Relaxed structures from a DFT study of Ir on Si's site in GeSi (F-43m)

They can include metastable forms and reference structures, such as a clean host or a free molecule. Learned potentials proposed many of the starting structures, and made any amorphous part.

A periodic cell (Ge27IrSi26, charge -1), relaxed in r2SCAN:
54
Lattice="-8.3202 0 8.3202 0 8.3202 8.3202 -8.3202 8.3202 0" pbc="T T T"
Ge -5.549 2.802 2.77
Ge -2.749 5.524 2.774
Ge -8.292 5.641 2.769
Si -4.144 4.162 4.175
Si -6.861 6.976 4.192
Si -9.679 9.675 4.155
Ge -5.542 5.521 5.576
Ge -11.088 5.579 5.552
Ge -8.293 8.317 5.573
Ge -2.769 8.296 5.551
Ge -11.083 11.078 5.557
Si -4.154 6.927 6.944
Si -9.703 12.486 6.938
Si -6.925 4.115 6.959
Si -9.686 6.939 6.956
Si -12.488 9.675 6.958
Si -6.917 9.728 6.955
Ge -8.403 0.189 8.217
Ge -8.316 5.516 8.323
Ge -13.877 5.641 8.345
Ge -11.072 8.318 8.348
Ge -5.542 8.314 8.333
Ge -8.302 11.119 8.339
Ge -11.091 13.86 8.337
Ge -13.96 10.988 8.404
Si -9.677 4.113 9.714
Si -6.928 6.916 9.712
Ir -15.229 9.491 9.728
Si -9.687 9.728 9.722
Si -4.164 9.729 9.707
Si -12.498 12.436 9.712
Si -6.927 12.54 9.715
Si -9.695 15.323 9.668
Si -12.461 6.981 9.776
Ge -16.549 10.987 11.006
Ge -8.309 8.314 11.097
Ge -2.781 8.324 11.089
Ge -11.063 11.116 11.119
Ge -13.86 13.84 11.101
Ge -13.747 8.441 11.231
Si -9.699 6.927 12.483
Si -6.933 9.73 12.472
Si -15.249 12.437 12.465
Si -9.681 12.554 12.461
Si -12.488 15.258 12.469
Si -12.391 9.746 12.571
Ge -8.336 11.119 13.843
Ge -5.55 8.322 13.852
Ge -13.841 11.116 13.9
Ge -16.627 13.855 13.863
Si -9.79 9.752 15.168
Si -12.499 12.554 15.28
Si -15.294 15.317 15.251
Ge -11.116 11.119 16.624

A periodic cell (Ge27IrSi26, charge -1, atomic moments summing to 1.1 μB), relaxed in r2SCAN:
54
Lattice="-8.3202 0 8.3202 0 8.3202 8.3202 -8.3202 8.3202 0" pbc="T T T"
Ge -8.32 5.547 2.777
Ge -2.78 5.547 2.772
Ge -11.076 8.316 2.764
Si -9.661 9.712 4.118
Si -4.155 4.162 4.162
Si -6.911 6.932 4.151
Ge -5.545 5.547 5.538
Ge -8.309 8.313 5.533
Ge -11.092 11.072 5.545
Ge -8.32 2.767 5.568
Ge -13.874 8.314 5.559
Ge -8.321 13.863 5.55
Si -6.933 4.176 6.937
Si -9.71 6.948 6.927
Si -4.15 6.937 6.922
Si -6.929 9.713 6.924
Si -9.709 12.479 6.929
Si -12.521 9.711 6.974
Ge -11.067 2.765 8.316
Ge -13.86 5.547 8.316
Ge -8.324 5.56 8.313
Ge -16.625 8.336 8.322
Ge -11.105 8.315 8.327
Ge -5.538 8.32 8.314
Ge -8.318 11.09 8.319
Ge -11.087 13.864 8.317
Ge -5.618 2.807 8.389
Si -9.696 4.174 9.703
Si -12.488 6.935 9.725
Si -6.929 6.942 9.707
Ir -15.258 9.678 9.701
Si -9.713 9.713 9.708
Si -4.148 9.713 9.704
Si -12.483 12.493 9.717
Si -6.932 12.486 9.705
Si -9.698 15.249 9.689
Ge -8.241 2.808 11.026
Ge -13.884 8.344 11.08
Ge -8.323 8.32 11.098
Ge -11.11 11.084 11.101
Ge -5.545 11.091 11.092
Ge -13.854 13.884 11.104
Si -9.714 6.937 12.488
Si -12.489 9.675 12.471
Si -6.933 9.713 12.488
Si -15.241 12.496 12.478
Si -9.702 12.47 12.481
Si -12.468 15.272 12.488
Ge -13.857 11.086 13.848
Ge -11.092 8.337 13.864
Ge -11.09 13.86 13.867
Si -9.694 9.677 15.26
Si -12.475 12.47 15.256
Si -15.269 15.246 15.256

A periodic cell (Ge27IrSi26, charge +1), relaxed in r2SCAN:
54
Lattice="-8.3202 0 8.3202 0 8.3202 8.3202 -8.3202 8.3202 0" pbc="T T T"
Ge -2.767 2.765 0.003
Ge -5.534 5.531 0.004
Ge -2.782 0.004 2.783
Ge -5.543 2.775 2.777
Ge -0.011 2.8 2.804
Ge -8.315 5.531 2.787
Si -4.164 4.174 4.156
Si -6.958 6.95 4.153
Si -9.711 9.679 4.183
Ge -5.539 0.002 5.538
Ge -5.534 5.574 5.538
Ge -8.317 2.766 5.553
Ge -2.766 2.812 5.554
Ge -11.086 5.545 5.555
Ge -8.312 8.321 5.571
Ge -2.764 8.306 5.555
Ge -5.528 11.082 5.558
Si -6.948 4.178 6.923
Si -9.697 6.928 6.941
Si -4.157 6.945 6.945
Si -12.457 9.678 6.927
Si -6.921 9.713 6.945
Si -9.686 12.49 6.954
Ge -5.519 2.798 8.305
Ge -8.308 5.558 8.33
Ge -2.752 5.57 8.32
Ge -11.068 8.321 8.326
Ge -5.539 8.324 8.332
Ge -8.308 11.09 8.332
Ge -16.603 8.354 8.358
Si -9.714 4.177 9.688
Si -6.924 6.942 9.715
Si -12.485 6.95 9.678
Si -9.696 9.713 9.717
Si -4.155 9.717 9.714
Ir -15.251 9.792 9.711
Si -12.456 12.49 9.746
Si -6.927 12.483 9.713
Si -9.688 15.266 9.753
Ge -11.101 5.575 11.108
Ge -8.308 8.324 11.099
Ge -13.896 8.36 11.064
Ge -11.081 11.082 11.111
Ge -13.86 13.877 11.101
Si -9.692 6.945 12.484
Si -12.475 9.699 12.484
Si -6.927 9.717 12.484
Si -15.216 12.492 12.508
Si -9.704 12.477 12.496
Si -12.471 15.25 12.49
Ge -8.318 5.571 13.889
Si -9.697 9.706 15.264
Si -12.464 12.477 15.256
Si -15.211 15.266 15.275

A periodic cell (Ge27IrSi26, charge -3), relaxed in r2SCAN:
54
Lattice="-8.3202 0 8.3202 0 8.3202 8.3202 -8.3202 8.3202 0" pbc="T T T"
Ge -5.529 2.751 2.79
Ge -11.027 8.342 2.783
Ge -5.418 7.815 2.914
Si -9.597 9.755 4.122
Si -4.135 4.15 4.183
Si -6.969 6.73 4.225
Ge -8.301 8.277 5.522
Ge -5.524 5.482 5.633
Ge -13.854 8.34 5.61
Ge -11.055 11.081 5.583
Si -4.116 7.052 6.821
Si -9.713 6.93 6.929
Si -6.938 9.722 6.901
Si -9.704 12.565 6.935
Si -6.925 4.117 6.99
Si -12.519 9.758 7.041
Ge -8.315 5.547 8.326
Ge -2.731 5.706 8.28
Ge -11.121 8.279 8.34
Ge -5.529 8.336 8.293
Ge -8.35 11.089 8.293
Ge -5.544 13.782 8.255
Ge -13.943 11.173 8.524
Ge -16.365 8.535 8.583
Si -9.645 4.111 9.714
Si -12.416 6.733 9.678
Si -6.935 6.978 9.707
Si -9.742 9.722 9.704
Si -4.12 9.716 9.699
Si -6.936 12.444 9.705
Si -12.432 12.651 9.652
Si -9.599 15.331 9.684
Ir -14.83 9.688 10.119
Ge -11.191 11.118 11.025
Ge -16.428 11.163 11.018
Ge -11.003 5.481 11.116
Ge -5.517 5.623 11.121
Ge -8.348 8.337 11.114
Ge -8.389 13.78 11.095
Si -13.112 9.951 11.854
Si -9.821 7.055 12.528
Si -6.939 9.716 12.519
Si -9.75 12.376 12.493
Si -15.308 12.65 12.526
Si -12.442 15.31 12.515
Ge -11.294 8.636 13.671
Ge -13.94 11.123 13.773
Ge -8.361 5.705 13.906
Ge -11.096 13.827 13.864
Ge -8.354 11.032 13.958
Si -12.466 12.377 15.211
Si -9.643 9.491 15.312
Si -15.272 15.326 15.356
Ge -11 11.029 16.604

A periodic cell (Ge27IrSi26, charge -2, atomic moments summing to 0.5 μB), relaxed in r2SCAN:
54
Lattice="-8.3202 0 8.3202 0 8.3202 8.3202 -8.3202 8.3202 0" pbc="T T T"
Ge -2.761 0.01 2.763
Ge -5.546 2.809 2.777
Ge -8.301 5.635 2.773
Si -9.648 9.709 4.121
Si -4.142 4.176 4.183
Si -6.859 6.965 4.189
Ge -8.308 13.851 5.543
Ge -5.559 0.007 5.559
Ge -8.331 2.807 5.551
Ge -5.549 5.528 5.578
Ge -11.09 5.581 5.558
Ge -8.294 8.326 5.556
Ge -11.087 11.063 5.555
Si -4.146 6.94 6.934
Si -6.92 9.738 6.946
Si -9.714 12.493 6.933
Si -6.917 4.139 6.979
Si -9.694 6.964 6.953
Si -12.525 9.71 6.991
Ge -11.089 2.805 8.315
Ge -8.322 5.542 8.324
Ge -13.873 5.636 8.342
Ge -5.535 8.329 8.326
Ge -8.31 11.123 8.337
Ge -11.101 13.854 8.34
Ge -11.097 8.325 8.352
Ge -14.01 11.02 8.459
Si -9.66 4.135 9.73
Si -6.928 6.941 9.716
Ir -15.233 9.474 9.73
Si -9.704 9.736 9.724
Si -4.155 9.739 9.71
Si -12.518 12.46 9.705
Si -6.929 12.541 9.715
Si -9.704 15.298 9.652
Si -12.464 6.967 9.79
Ge -16.493 11.02 10.965
Ge -11.068 5.528 11.094
Ge -8.319 8.329 11.108
Ge -11.089 11.127 11.117
Ge -13.854 13.869 11.112
Ge -13.77 8.395 11.212
Si -9.71 6.939 12.498
Si -12.426 9.737 12.543
Si -6.934 9.739 12.488
Si -15.259 12.463 12.453
Si -9.686 12.542 12.47
Si -12.479 15.287 12.481
Ge -11.089 8.338 13.876
Ge -13.848 11.129 13.88
Si -9.75 9.736 15.211
Si -12.494 12.539 15.284
Si -15.313 15.293 15.251
Ge -8.384 8.436 16.562

A periodic cell (Ge27IrSi26, charge -2, atomic moments summing to 0.6 μB), relaxed in r2SCAN:
54
Lattice="-8.3202 0 8.3202 0 8.3202 8.3202 -8.3202 8.3202 0" pbc="T T T"
Si -6.929 6.992 4.04
Si -4.176 4.227 4.124
Si -9.715 9.697 4.059
Ge -2.822 2.758 5.48
Ge -5.512 5.686 5.48
Ge -8.343 8.31 5.475
Ge -8.256 2.798 5.585
Si -6.887 4.298 6.848
Si -4.072 7.048 6.843
Si -9.747 6.947 6.878
Si -12.564 9.697 6.905
Si -6.946 9.7 6.875
Si -9.741 12.459 6.88
Si -9.047 1.72 7.568
Ge -0.259 7.852 8.039
Ge -5.729 2.768 8.292
Ge -2.885 5.477 8.256
Ge -8.351 5.58 8.272
Ge -11.15 8.313 8.282
Ge -5.54 8.314 8.268
Ge -8.348 11.065 8.274
Ge -5.5 13.784 8.292
Ge -11.032 2.794 8.357
Ir -15.65 9.638 9.295
Si -9.777 4.297 9.73
Si -12.585 6.994 9.695
Si -6.947 6.951 9.673
Si -9.748 9.701 9.677
Si -4.15 9.701 9.672
Si -12.554 12.39 9.664
Si -6.945 12.44 9.674
Si -9.784 15.068 9.72
Ge -14.102 8.521 10.849
Ge -8.333 2.772 10.894
Ge -5.584 5.498 11.039
Ge -2.791 8.258 11.047
Ge -11.142 5.686 11.108
Ge -8.352 8.315 11.079
Ge -11.18 11.014 11.093
Ge -5.534 11.079 11.079
Ge -8.327 13.784 11.12
Si -12.541 9.503 12.402
Si -15.281 12.39 12.389
Si -12.504 15.201 12.437
Si -9.773 7.045 12.547
Si -6.944 9.704 12.465
Si -9.733 12.377 12.484
Ge -8.364 5.478 13.738
Ge -5.575 8.259 13.827
Ge -13.852 11.013 13.762
Ge -11.105 13.814 13.834
Ge -10.928 8.621 14.009
Si -12.457 12.377 15.205
Si -15.221 15.069 15.156

A periodic cell (Ge64IrSi63, charge -1), relaxed in r2SCAN:
128
Lattice="-11.0936 0 11.0936 0 11.0936 11.0936 -11.0936 11.0936 0" pbc="T T T"
Ge -5.548 2.778 2.768
Ge -2.757 5.518 2.763
Ge -8.323 5.568 2.77
Ge -11.073 8.394 2.759
Si -12.45 12.462 4.136
Si -4.154 4.156 4.161
Si -6.927 6.94 4.166
Si -9.656 9.745 4.171
Ge -8.324 2.778 5.545
Ge -5.544 5.542 5.548
Ge -11.092 5.573 5.536
Ge -13.862 8.334 5.546
Ge -2.765 8.303 5.54
Ge -13.851 13.859 5.537
Ge -11.081 16.615 5.534
Ge -8.315 8.318 5.56
Ge -11.082 11.088 5.554
Ge -5.497 11.085 5.597
Si -6.932 4.157 6.938
Si -9.695 6.928 6.946
Si -4.158 6.929 6.936
Si -12.472 9.712 6.94
Si -6.926 9.708 6.945
Si -15.25 12.472 6.937
Si -9.699 12.487 6.938
Si -12.477 15.252 6.934
Ge -8.329 5.52 8.336
Ge -13.869 5.556 8.318
Ge -16.642 8.334 8.325
Ge -11.089 8.315 8.323
Ge -5.553 8.305 8.329
Ge -13.859 11.095 8.331
Ge -8.32 11.094 8.329
Ge -2.82 11.085 8.273
Ge -16.651 13.86 8.336
Ge -11.085 13.873 8.326
Ge -13.864 16.638 8.323
Si -9.711 4.117 9.728
Si -12.476 6.934 9.712
Si -6.937 6.912 9.712
Si -15.251 9.713 9.717
Si -9.704 9.702 9.714
Si -4.168 9.709 9.702
Si -18.055 12.463 9.735
Si -12.474 12.493 9.714
Si -6.934 12.488 9.711
Si -15.253 15.252 9.71
Si -9.704 15.271 9.713
Si -12.48 18.036 9.708
Ge -11.099 5.527 11.087
Ge -16.651 5.573 11.094
Ge -13.866 8.316 11.098
Ge -8.322 8.303 11.097
Ge -2.767 8.336 11.094
Ge -19.431 8.394 11.113
Ge -16.639 11.091 11.108
Ge -11.091 11.094 11.096
Ge -5.551 11.094 11.097
Ge -13.862 13.873 11.104
Ge -8.32 13.876 11.098
Ge -16.653 16.614 11.107
Ge -11.085 16.66 11.102
Ge -19.524 13.762 11.177
Si -12.464 20.868 12.44
Si -12.452 4.114 12.476
Si -15.244 6.929 12.492
Si -9.706 6.909 12.481
Si -12.475 9.702 12.483
Si -6.937 9.701 12.479
Si -18.028 9.752 12.532
Ir -20.778 12.257 12.502
Si -15.252 12.488 12.489
Si -9.706 12.486 12.482
Si -4.16 12.489 12.473
Si -18.062 15.202 12.483
Si -12.475 15.272 12.483
Si -6.935 15.271 12.482
Si -15.256 18.03 12.474
Si -9.706 18.067 12.483
Ge -22.095 13.761 13.767
Ge -16.632 8.324 13.872
Ge -11.09 8.303 13.864
Ge -13.86 11.094 13.867
Ge -8.321 11.093 13.866
Ge -2.778 11.093 13.862
Ge -16.63 13.873 13.886
Ge -11.091 13.876 13.867
Ge -19.407 16.62 13.876
Ge -13.853 16.668 13.87
Ge -16.638 19.412 13.868
Ge -19.296 11.2 14.002
Si -12.475 6.911 15.249
Si -9.709 9.701 15.249
Si -6.937 12.49 15.249
Si -20.797 15.203 15.226
Si -12.457 18.077 15.235
Si -15.243 9.708 15.262
Si -12.477 12.487 15.253
Si -15.24 15.275 15.252
Si -9.706 15.271 15.252
Si -18.03 18.028 15.25
Si -15.256 20.807 15.251
Si -17.923 12.494 15.361
Ge -11.09 11.094 16.636
Ge -5.55 11.099 16.636
Ge -13.868 13.873 16.639
Ge -16.639 16.65 16.642
Ge -19.413 19.411 16.641
Ge -19.394 13.873 16.656
Si -12.486 9.709 18.017
Si -15.251 12.485 18.029
Si -9.713 12.489 18.025
Si -18.028 15.276 18.043
Si -12.481 15.276 18.009
Si -20.807 18.027 18.023
Si -15.254 18.043 18.027
Si -18.03 20.806 18.023
Ge -11.096 8.33 19.413
Ge -8.324 11.092 19.406
Ge -16.64 13.873 19.414
Ge -11.114 13.878 19.397
Ge -19.411 16.668 19.429
Si -12.583 12.5 20.695
Si -15.27 15.275 20.801
Si -18.047 18.078 20.823
Si -20.841 20.86 20.806
Ge -11.182 11.26 22.082
Ge -13.88 13.877 22.167

A periodic cell (Ge64IrSi63, atomic moments summing to 0.6 μB), relaxed in r2SCAN:
128
Lattice="-11.0936 0 11.0936 0 11.0936 11.0936 -11.0936 11.0936 0" pbc="T T T"
Ge -5.551 5.553 0.001
Ge -8.321 5.55 2.772
Ge -2.769 5.535 2.772
Ge -11.084 8.341 2.77
Ge -5.544 8.319 2.777
Si -12.467 12.454 4.149
Si -4.159 4.157 4.159
Si -6.932 6.935 4.161
Si -9.695 9.719 4.165
Ge -5.546 5.544 5.547
Ge -11.091 5.553 5.543
Ge -13.864 8.321 5.546
Ge -2.771 8.311 5.545
Ge -13.859 13.866 5.542
Ge -11.09 16.626 5.542
Ge -8.316 8.317 5.551
Ge -11.087 11.086 5.555
Ge -5.524 11.088 5.569
Ge -8.308 13.863 5.558
Si -6.934 4.157 6.934
Si -9.704 6.93 6.937
Si -4.157 6.927 6.935
Si -12.477 9.704 6.938
Si -6.929 9.705 6.935
Si -15.251 12.467 6.936
Si -9.702 12.48 6.938
Si -12.477 15.249 6.936
Ge -13.866 5.546 8.32
Ge -8.321 5.536 8.324
Ge -16.64 8.32 8.322
Ge -11.091 8.314 8.322
Ge -5.547 8.311 8.321
Ge 0 8.324 8.323
Ge -13.86 11.089 8.327
Ge -8.318 11.087 8.324
Ge -2.796 11.088 8.297
Ge -16.645 13.866 8.327
Ge -11.088 13.864 8.325
Ge -5.546 13.864 8.321
Ge -13.864 16.637 8.323
Ge -8.321 16.645 8.326
Si -9.719 4.143 9.71
Si -12.479 6.932 9.708
Si -6.933 6.922 9.708
Si -15.25 9.704 9.71
Si -9.705 9.701 9.71
Si -4.16 9.705 9.704
Si -18.039 12.454 9.718
Si -12.476 12.482 9.711
Si -6.933 12.479 9.709
Si -15.251 15.249 9.709
Si -9.706 15.257 9.711
Si -12.478 18.03 9.708
Ge -11.095 5.541 11.091
Ge -19.418 8.341 11.102
Ge -13.865 8.315 11.095
Ge -8.318 8.309 11.094
Ge -2.768 8.325 11.093
Ge -16.632 11.088 11.1
Ge -11.091 11.089 11.095
Ge -5.547 11.088 11.094
Ge -19.461 13.826 11.121
Ge -13.863 13.865 11.098
Ge -8.319 13.867 11.096
Ge -2.783 13.865 11.083
Ge -16.645 16.626 11.096
Ge -11.09 16.645 11.097
Si -12.473 4.141 12.467
Si -15.25 6.93 12.481
Si -9.706 6.924 12.48
Si -18.026 9.722 12.49
Si -12.477 9.701 12.482
Si -6.934 9.701 12.48
Ir -20.791 12.401 12.488
Si -15.249 12.481 12.485
Si -9.705 12.479 12.481
Si -4.162 12.48 12.476
Si -18.04 15.226 12.495
Si -12.476 15.257 12.481
Si -6.933 15.257 12.482
Si -15.254 18.025 12.483
Si -9.706 18.038 12.481
Si -12.47 20.826 12.478
Ge -22.155 13.826 13.823
Ge -11.093 8.309 13.868
Ge -19.364 11.138 13.922
Ge -13.863 11.087 13.868
Ge -8.319 11.088 13.868
Ge -2.782 11.088 13.866
Ge -16.631 13.862 13.879
Ge -11.091 13.867 13.867
Ge -5.546 13.864 13.865
Ge -19.411 16.633 13.87
Ge -13.861 16.645 13.867
Ge -16.639 19.409 13.869
Si -20.786 15.228 15.243
Si -12.473 18.04 15.247
Si -12.478 6.921 15.253
Si -15.251 9.705 15.257
Si -9.707 9.701 15.252
Si -17.982 12.483 15.3
Si -12.478 12.48 15.253
Si -6.935 12.483 15.252
Si -15.246 15.259 15.255
Si -9.705 15.257 15.253
Si -18.027 18.024 15.253
Si -15.256 20.798 15.255
Ge -11.094 11.088 16.639
Ge -5.548 11.093 16.638
Ge -13.866 13.864 16.641
Ge -8.322 13.864 16.64
Ge -16.639 16.64 16.641
Ge -19.412 19.409 16.64
Si -12.482 9.705 18.026
Si -15.253 12.478 18.027
Si -9.711 12.481 18.024
Si -18.025 15.26 18.035
Si -12.481 15.26 18.018
Si -20.798 18.025 18.025
Si -15.252 18.029 18.027
Si -18.025 20.797 18.023
Ge -8.321 11.087 19.403
Ge -11.104 13.866 19.403
Si -12.527 12.489 20.752
Si -15.261 15.26 20.799
Si -18.033 18.041 20.807
Si -20.803 20.824 20.807
Ge -11.133 11.168 22.142

A periodic cell (Ge64IrSi63, charge -1), relaxed in r2SCAN:
128
Lattice="-11.0936 0 11.0936 0 11.0936 11.0936 -11.0936 11.0936 0" pbc="T T T"
Ge -5.545 2.774 2.774
Ge -8.319 5.553 2.778
Ge -11.09 8.333 2.776
Ge -13.86 11.096 2.778
Si -12.466 12.488 4.149
Si -4.156 4.161 4.162
Si -6.929 6.939 4.164
Si -9.7 9.714 4.163
Ge -5.546 5.546 5.548
Ge -13.865 8.325 5.549
Ge -11.094 11.096 5.543
Ge -5.546 11.097 5.55
Ge -13.859 13.865 5.543
Ge -11.089 16.635 5.544
Ge -8.322 2.776 5.55
Ge -11.095 5.554 5.551
Ge -8.32 8.321 5.552
Ge -16.637 11.096 5.551
Si -6.932 4.161 6.937
Si -9.701 6.935 6.934
Si -4.159 6.935 6.932
Si -12.476 9.712 6.936
Si -6.93 9.708 6.932
Si -15.249 12.486 6.933
Si -9.705 12.482 6.93
Si -12.48 15.255 6.933
Ge -11.092 2.776 8.333
Ge -2.773 5.548 8.321
Ge -13.866 5.551 8.325
Ge -8.318 5.554 8.319
Ge -16.641 8.327 8.326
Ge -11.091 8.32 8.32
Ge -5.543 8.324 8.319
Ge -19.413 11.102 8.338
Ge -13.869 11.097 8.322
Ge -8.318 11.096 8.318
Ge -2.772 11.097 8.324
Ge -16.636 13.868 8.321
Ge -11.091 13.869 8.32
Si -9.699 4.163 9.711
Si -12.474 6.934 9.714
Si -6.927 6.935 9.706
Si -15.258 9.717 9.716
Si -9.704 9.71 9.706
Si -4.158 9.71 9.708
Si -18.037 12.499 9.721
Si -12.48 12.485 9.707
Si -6.929 12.48 9.706
Si -15.253 15.257 9.708
Si -9.706 15.259 9.709
Si -12.481 18.032 9.706
Ge -13.857 2.776 11.095
Ge -8.336 2.779 11.117
Ge -11.089 5.543 11.098
Ge -16.639 5.551 11.095
Ge -5.542 5.553 11.097
Ge -19.416 8.339 11.099
Ge -13.867 8.323 11.095
Ge -8.317 8.322 11.091
Ge -2.774 8.325 11.096
Ge -22.178 11.116 11.118
Ge -16.654 11.101 11.097
Ge -11.092 11.097 11.094
Ge -5.546 11.095 11.098
Ge -13.868 13.869 11.097
Ge -8.317 13.87 11.093
Ge -11.093 16.648 11.096
Si -12.467 4.152 12.488
Si -15.248 6.932 12.484
Si -9.702 6.936 12.482
Si -18.032 9.719 12.494
Si -12.48 9.71 12.483
Si -6.934 9.707 12.483
Ir -20.772 12.461 12.46
Si -15.258 12.482 12.481
Si -9.706 12.485 12.481
Si -4.154 12.482 12.481
Si -18.026 15.257 12.481
Si -12.48 15.258 12.481
Si -6.933 15.258 12.483
Si -15.248 18.03 12.479
Si -9.705 18.035 12.483
Si -12.477 20.808 12.48
Ge -22.147 13.825 13.823
Ge -13.86 5.543 13.866
Ge -16.635 8.319 13.866
Ge -11.094 8.321 13.869
Ge -19.431 11.111 13.863
Ge -13.868 11.098 13.87
Ge -8.318 11.099 13.869
Ge -16.646 13.867 13.869
Ge -11.095 13.87 13.872
Ge -19.414 16.636 13.872
Ge -13.868 16.643 13.87
Ge -16.637 19.414 13.868
Si -18.031 12.476 15.249
Si -20.807 15.241 15.242
Si -12.479 6.932 15.258
Si -15.255 9.709 15.256
Si -9.704 9.709 15.255
Si -12.482 12.483 15.261
Si -6.931 12.485 15.259
Si -15.256 15.254 15.254
Si -9.707 15.259 15.258
Si -18.03 18.03 15.253
Si -12.478 18.035 15.251
Si -15.252 20.804 15.254
Ge -13.865 8.325 16.642
Ge -11.088 11.098 16.644
Ge -19.411 13.868 16.633
Ge -13.87 13.871 16.649
Ge -16.642 16.643 16.641
Ge -19.412 19.417 16.645
Si -12.477 9.711 18.03
Si -15.251 12.475 18.028
Si -9.705 12.484 18.038
Si -18.029 15.254 18.027
Si -12.477 15.256 18.034
Si -20.801 18.026 18.025
Si -15.255 18.031 18.03
Si -18.031 20.81 18.035
Ge -16.636 13.867 19.411
Ge -19.412 16.646 19.415
Ge -22.184 19.414 19.413
Si -12.473 12.477 20.809
Si -15.252 15.253 20.805
Si -18.032 18.038 20.808
Si -20.81 20.815 20.811

A periodic cell (Ge64IrSi63, charge +1), relaxed in r2SCAN:
128
Lattice="-11.0936 0 11.0936 0 11.0936 11.0936 -11.0936 11.0936 0" pbc="T T T"
Ge -0.001 0.001 -0.002
Ge -2.778 5.549 2.783
Ge -5.546 8.318 2.782
Ge -8.322 11.094 2.772
Si -4.163 4.154 4.158
Si -6.936 6.927 4.157
Si -9.727 9.7 4.163
Si -12.482 12.462 4.161
Ge -2.776 2.779 5.55
Ge -5.545 5.545 5.548
Ge -13.866 8.318 5.548
Ge -8.31 8.318 5.548
Ge -2.772 8.315 5.547
Ge -5.545 11.08 5.548
Ge -0.009 5.549 5.553
Ge -11.097 11.091 5.553
Ge -8.322 13.866 5.555
Si -6.935 4.154 6.931
Si -9.714 6.933 6.932
Si -4.16 6.931 6.933
Si -12.482 9.701 6.936
Si -6.936 9.706 6.94
Si -15.254 12.469 6.933
Si -9.71 12.477 6.935
Si -12.479 15.248 6.938
Ge -5.545 2.778 8.319
Ge -13.865 5.545 8.321
Ge -8.311 5.548 8.316
Ge -2.775 5.546 8.32
Ge -16.639 8.318 8.321
Ge -11.094 8.319 8.322
Ge -5.546 8.314 8.322
Ge -0.008 8.318 8.32
Ge -13.866 11.092 8.321
Ge -8.324 11.094 8.324
Ge -2.777 11.081 8.317
Ge -11.093 13.864 8.325
Ge -5.549 13.866 8.323
Ge -8.319 16.635 8.322
Si -9.722 4.161 9.702
Si -12.481 6.932 9.706
Si -6.938 6.934 9.713
Si -15.25 9.701 9.704
Si -9.707 9.704 9.708
Si -4.165 9.707 9.711
Si -18.026 12.463 9.707
Si -12.479 12.475 9.708
Si -6.933 12.477 9.708
Si -15.251 15.247 9.71
Si -9.706 15.25 9.709
Si -12.477 18.022 9.71
Ge -11.094 5.548 11.093
Ge -5.542 5.548 11.086
Ge -13.864 8.319 11.094
Ge -8.323 8.322 11.098
Ge -2.773 8.317 11.085
Ge -16.633 11.091 11.089
Ge -11.091 11.092 11.095
Ge -5.548 11.096 11.1
Ge -19.42 13.862 11.102
Ge -13.862 13.864 11.094
Ge -8.32 13.863 11.094
Ge -2.783 13.866 11.094
Ge -11.092 16.636 11.096
Ge -5.548 16.635 11.093
Ge -8.319 19.4 11.091
Si -12.485 4.161 12.463
Si -15.254 6.932 12.47
Si -9.707 6.93 12.479
Si -18.024 9.7 12.458
Si -12.478 9.705 12.479
Si -6.932 9.705 12.482
Ir -20.803 12.47 12.482
Si -15.251 12.478 12.476
Si -9.706 12.479 12.481
Si -4.161 12.479 12.485
Si -6.934 15.249 12.479
Si -18.022 15.256 12.496
Si -12.479 15.251 12.482
Si -15.251 18.026 12.489
Si -9.706 18.021 12.481
Si -12.482 20.794 12.499
Ge -8.318 5.551 13.867
Ge -11.089 8.322 13.864
Ge -13.863 11.095 13.863
Ge -8.321 11.093 13.866
Ge -2.779 11.09 13.869
Ge -22.18 13.864 13.863
Ge -16.632 13.867 13.865
Ge -11.094 13.864 13.867
Ge -5.552 13.864 13.868
Ge -13.865 16.637 13.868
Ge -8.321 16.633 13.866
Ge -16.64 19.412 13.868
Ge -11.096 19.402 13.868
Si -12.474 6.934 15.248
Si -15.247 9.707 15.25
Si -9.704 9.706 15.254
Si -18.021 12.499 15.259
Si -12.479 12.477 15.253
Si -6.934 12.475 15.254
Si -9.708 15.25 15.253
Si -20.782 15.258 15.259
Si -15.252 15.254 15.256
Si -18.023 18.026 15.256
Si -12.483 18.021 15.258
Si -15.255 20.794 15.257
Ge -8.318 8.319 16.64
Ge -11.088 11.096 16.639
Ge -13.865 13.866 16.638
Ge -8.32 13.865 16.636
Ge -16.639 16.639 16.641
Ge -11.093 16.636 16.641
Ge -16.641 22.183 16.64
Si -12.475 9.708 18.021
Si -15.254 12.488 18.026
Si -9.701 12.48 18.026
Si -18.024 15.254 18.027
Si -12.483 15.253 18.026
Si -20.789 18.026 18.029
Si -15.252 18.024 18.028
Si -18.023 20.794 18.026
Ge -8.317 11.091 19.408
Ge -11.092 13.867 19.405
Si -12.487 12.5 20.792
Si -15.254 15.253 20.797
Si -18.022 18.02 20.796
Si -20.779 20.794 20.797
